Monoclinic Ta3Mn8Hg from first principles

The starting structure is that of Ta3Mn8Al (P3m1), with Al replaced by Hg.

VASP relaxed the atoms and the lattice in PBE, with PBE PAW potentials (Mn_pv, Ta_pv, Hg), a 520 eV cutoff, Gaussian smearing of 0.1 eV and 6×3×3 k-points along the computed cell's own vectors. The spins are collinear and spin–orbit coupling is left out, so no moment has an orbital part. An atom's moment is the part within a sphere round it, so the atoms' moments needn't add up to the cell's. In a test, such moments on V to Ni lay typically 0.2 to 0.4 μB from measured ordered moments. In a test, a search of spin orders like the one below ended with antiparallel spins for three in four known antiferromagnets, and with parallel ones for seven in eight ferromagnets.

Computing times, on virtual CPUs of a shared Intel Xeon server
Method | k-points | Work | Runs | Total CPU time
PBE (VASP) | 6×3×3 | 1 cell of 24 atoms, relaxed | 9 | 20 h
A total includes any relaxation, mostly from another method's geometry, and further runs for band edges, spin states, other properties or references, whose cells and meshes can differ.

The relaxed crystal lies within 0.1 Å of the higher symmetry P3m1. In a test of crystals so near a higher symmetry, about one in twenty had stopped over 1 meV per atom short of its minimum. The PBE formation energy is against the pure elements, each relaxed by the same method, and has no fitted corrections. In a test on known compounds, such values lay typically 0.05 eV per atom from measured enthalpies, and over 0.18 in one case of ten. It doesn't show whether the crystal is stable against other compounds.

Property | Method and value
Net spin moment of the 24-atom cell | PBE gives 0.00 μB
Formation energy | PBE gives −0.063 eV/atom
Volume | PBE gives 13.29 Å³ per atom

In PBE the state given has antiparallel spins that cancel, and no gap or one of under 0.1 eV. Its spins started with sizes of 4 μB on some of the Mn. The cell was doubled to hold this order. The crystal was first relaxed from a start with parallel spins, and two other patterns of signs were then tried at that geometry. The lower lay 4 meV per atom of Mn below the first state, so it was relaxed in its turn and is the one given. The first had antiparallel spins that don't cancel, with a net moment of 1.91 μB for this cell. So small a difference leaves the true order open. The relaxation kept the symmetry of the atoms and their starting spins. Any distortions of under 0.02 Å were then averaged out. The crystal started in the space group P3m1 and ended in Cm. That change may belong to this one state at 0 K, and need not be seen in a sample.

The crystal is monoclinic (Cm). Its 24-atom cell in POSCAR format:
Ta3Mn8Hg
1.0
-4.8153 0 0
0 0.0044 -7.9771
0 -8.3048 0.0046
Mn Ta Hg
16 6 2
Direct
0.5 0.4983 0.8337
0.5 0.0064 0.8326
0.7563 0.7545 0.7479
0 0.754 0.5066
0.2437 0.7545 0.7479
0.2416 0.2462 0.9196
0.5 0.2471 0.6596
0.7584 0.2462 0.9196
0 0.4983 0.3337
0 0.0064 0.3326
0.2563 0.7545 0.2479
0.5 0.754 0.0066
0.7437 0.7545 0.2479
0.7416 0.2462 0.4196
0 0.2471 0.1596
0.2584 0.2462 0.4196
0 0.4345 0.6671
0 0.0651 0.6663
0 0.9295 0.9995
0.5 0.4345 0.1671
0.5 0.0651 0.1663
0.5 0.9295 0.4995
0 0.5634 0.9998
0.5 0.5634 0.4998

Spin moments in μB, in the same order of atoms:
PBE: −1.26 1.24 0.81 −1.03 0.81 0.37 0.44 0.37 1.26 −1.24 −0.81 1.03 −0.81 −0.37 −0.44 −0.37 0.00 −0.03 −0.04 0.00 0.03 0.04 0.00 0.00